Relaxed structures: Y2O3

In Y2O3, a fraction x of the Y atoms was replaced by Lu. Every composition used one cell of 10 atoms with 4 of these sites, and the atoms and the lattice relaxed.

YLu3O6 (R3), relaxed in PBEsol:
{"group": "R3", "cell": {"a": 5.647, "c": 14.799}, "sites": [["Lu", "3a", 0, 0, 0.1422], ["Lu", "3a", 0, 0, 0.3575], ["Lu", "3a", 0, 0, 0.6434], ["O", "9b", 0.0022, 0.297, 0.7491], ["O", "9b", 0.0091, 0.7138, 0.2498], ["Y", "3a", 0, 0, 0.8599]]}

Lu2O3 (R-3c), relaxed in PBEsol:
{"group": "R-3c", "cell": {"a": 5.613, "c": 14.76}, "sites": [["Lu", "12c", 0, 0, 0.1423], ["O", "18e", 0, 0.2939, 0.75]]}
